Relaxed structures: Hf2TiN3

In Hf2TiN3, one N atom in 12 (next to 5 Hf and 1 Ti) was replaced by C, O or S. All runs used one cell of 24 atoms, in which the atoms and the lattice relaxed.

Hf2TiN3 (P21/m), relaxed in r2SCAN:
{"group": "P2_1/m", "cell": {"a": 5.444, "b": 3.149, "c": 7.683, "beta": 90.2}, "sites": [["Hf", "2e", 0.2448, 0.75, 0.0046], ["Hf", "2e", 0.4114, 0.25, 0.6645], ["N", "2e", 0.0814, 0.25, 0.829], ["N", "2e", 0.2454, 0.75, 0.497], ["N", "2e", 0.4158, 0.25, 0.1691], ["Ti", "2e", 0.0794, 0.25, 0.3413]]}

Hf2TiN3 (P21/m), relaxed in PBEsol:
{"group": "P2_1/m", "cell": {"a": 5.408, "b": 3.13, "c": 7.638, "beta": 90.19}, "sites": [["Hf", "2e", 0.2454, 0.75, 0.0034], ["Hf", "2e", 0.4121, 0.25, 0.6641], ["N", "2e", 0.08, 0.25, 0.8276], ["N", "2e", 0.2424, 0.75, 0.4965], ["N", "2e", 0.4141, 0.25, 0.1699], ["Ti", "2e", 0.0797, 0.25, 0.3401]]}

C substituting for N (next to 5 Hf and 1 Ti) in Hf2TiN3 (P21/m), 1 in 12, relaxed in r2SCAN:
24
Lattice="-5.4541 3.1564 0.0026 5.4541 3.1564 -0.0026 0.0037 -3.1564 -7.6991" pbc="T T T"
Hf -4.111 0.789 -7.658
Hf 1.368 0.789 -7.682
N 2.266 -0.797 -6.388
N -0.436 0.789 -6.369
N 5.022 0.789 -6.382
N 2.266 2.375 -6.388
Ti 0.432 -0.816 -5.069
Hf -2.24 0.789 -5.107
Hf 3.209 0.789 -5.123
Ti 0.432 2.394 -5.069
N 1.325 0.789 -3.886
N 1.338 3.946 -3.875
N -1.333 -0.795 -3.838
N -1.333 2.373 -3.838
Ti -0.474 0.789 -2.597
Hf -3.201 2.358 -2.579
Hf 2.253 2.376 -2.582
Ti -0.434 3.946 -2.649
C -2.256 0.789 -1.306
N -5.009 2.369 -1.312
N 0.445 2.366 -1.314
N -2.266 3.946 -1.298
Hf -1.337 2.357 -0.038
Hf 4.117 2.378 -0.04

C substituting for N (next to 5 Hf and 1 Ti) in Hf2TiN3 (P21/m), 1 in 12, relaxed in PBEsol:
24
Lattice="-5.4173 3.1362 0.0033 5.4173 3.1362 -0.0033 0.0046 -3.1362 -7.6533" pbc="T T T"
Hf 1.338 -2.352 -7.626
Hf 1.359 0.784 -7.641
N 2.244 -0.79 -6.346
N -0.424 0.784 -6.32
N 4.995 0.784 -6.337
N 2.244 2.358 -6.346
Hf -2.23 0.784 -5.075
Hf 3.187 0.784 -5.09
Ti 0.432 -0.801 -5.049
Ti 0.432 2.369 -5.049
N 1.303 0.784 -3.867
N 1.312 3.92 -3.854
N -1.308 -0.788 -3.809
N -1.308 2.357 -3.809
Ti -0.467 0.784 -2.581
Hf -3.177 2.347 -2.569
Hf 2.24 2.357 -2.572
Ti -0.434 3.92 -2.615
C -2.234 0.784 -1.303
N -4.982 2.354 -1.315
N 0.435 2.351 -1.318
N -2.242 3.92 -1.297
Hf -1.329 2.346 -0.026
Hf 4.088 2.358 -0.029

O substituting for N (next to 5 Hf and 1 Ti) in Hf2TiN3 (P21/m), 1 in 12, relaxed in r2SCAN:
24
Lattice="-5.4539 3.1496 0.0189 5.4539 3.1496 -0.0189 0.0268 -3.1496 -7.6807" pbc="T T T"
Hf 1.359 -2.362 -7.66
Hf 1.307 0.787 -7.638
N 2.296 -0.777 -6.402
N 5.022 0.787 -6.395
N 2.296 2.352 -6.402
N -0.425 0.787 -6.336
Ti 0.45 -0.763 -5.072
Hf -2.235 0.787 -5.097
Hf 3.238 0.787 -5.111
Ti 0.45 2.338 -5.072
N 1.372 0.787 -3.891
N 1.352 3.937 -3.863
N -1.33 -0.775 -3.797
N -1.33 2.35 -3.797
Ti -0.331 0.787 -2.668
Hf 2.223 2.321 -2.605
Hf -3.231 2.403 -2.586
Ti -0.423 3.937 -2.582
O -2.268 0.787 -1.279
N 0.441 2.349 -1.321
N -5.013 2.375 -1.302
N -2.272 3.937 -1.295
Hf -1.312 2.417 0.001
Hf -1.312 5.456 0.001

O substituting for N (next to 5 Hf and 1 Ti) in Hf2TiN3 (P21/m), 1 in 12, relaxed in PBEsol:
24
Lattice="-5.4163 3.1299 0.0156 5.4163 3.1299 -0.0156 0.022 -3.1299 -7.635" pbc="T T T"
Hf 1.348 -2.347 -7.623
Hf -1.29 -0.741 -7.628
Hf 1.303 0.782 -7.599
Hf -1.29 2.305 -7.628
N 2.265 -0.775 -6.355
N 2.265 2.34 -6.355
N -0.419 0.782 -6.3
N 4.994 0.782 -6.339
Hf -2.226 0.782 -5.063
Hf 3.204 0.782 -5.074
Ti 0.449 -0.775 -5.048
Ti 0.449 2.34 -5.048
N 1.337 0.782 -3.867
N -1.305 -0.771 -3.773
N -1.305 2.336 -3.773
N 1.325 3.912 -3.842
Ti -0.335 0.782 -2.638
Hf 2.212 2.311 -2.589
Hf -3.204 2.383 -2.573
Ti -0.423 3.912 -2.576
O -2.242 0.782 -1.286
N 0.427 2.341 -1.319
N -4.989 2.354 -1.303
N -2.242 3.912 -1.292

S substituting for N (next to 5 Hf and 1 Ti) in Hf2TiN3 (P21/m), 1 in 12, relaxed in r2SCAN:
24
Lattice="-5.5154 3.1963 0.007 5.5154 3.1963 -0.007 0.01 -3.1963 -7.7865" pbc="T T T"
Hf 1.362 -2.397 -7.762
Hf -1.272 -0.659 -7.721
Hf 1.276 0.799 -7.679
Hf -1.272 2.257 -7.721
N 2.306 -0.805 -6.468
N 5.085 0.799 -6.463
N 2.306 2.403 -6.468
N -0.432 0.799 -6.323
Hf -2.289 0.799 -5.151
Hf 3.279 0.799 -5.199
Ti 0.439 -0.753 -5.137
Ti 0.439 2.351 -5.137
N 1.388 0.799 -4.032
N -1.361 2.408 -3.884
N 4.154 2.386 -3.891
N 1.331 3.995 -3.921
Ti -0.31 0.799 -2.779
Hf 2.175 2.291 -2.689
Hf -3.34 2.504 -2.682
Ti -0.451 3.995 -2.607
S -2.229 0.799 -1.345
N -5.062 2.407 -1.317
N 0.453 2.388 -1.324
N -2.318 3.995 -1.318

S substituting for N (next to 5 Hf and 1 Ti) in Hf2TiN3 (P21/m), 1 in 12, relaxed in PBEsol:
24
Lattice="-5.478 3.1747 0.0062 5.478 3.1747 -0.0062 0.0088 -3.1747 -7.7314" pbc="T T T"
Hf 1.356 -2.381 -7.716
Hf -1.274 -0.673 -7.656
Hf -1.274 2.26 -7.656
Hf 1.28 0.794 -7.631
N 2.281 -0.802 -6.417
N 5.057 0.794 -6.403
N 2.281 2.39 -6.417
N -0.423 0.794 -6.288
Hf 3.245 0.794 -5.155
Ti 0.44 -0.768 -5.112
Hf -2.273 0.794 -5.108
Ti 0.44 2.355 -5.112
N 1.352 0.794 -4.005
N 1.306 3.968 -3.895
N -1.334 -0.804 -3.847
N -1.334 2.392 -3.847
Ti -0.307 0.794 -2.745
Hf 2.166 2.278 -2.672
Hf -3.312 2.484 -2.666
Ti -0.453 3.968 -2.599
S -2.209 0.794 -1.348
N -5.04 2.383 -1.315
N 0.438 2.379 -1.321
N -2.285 3.968 -1.308
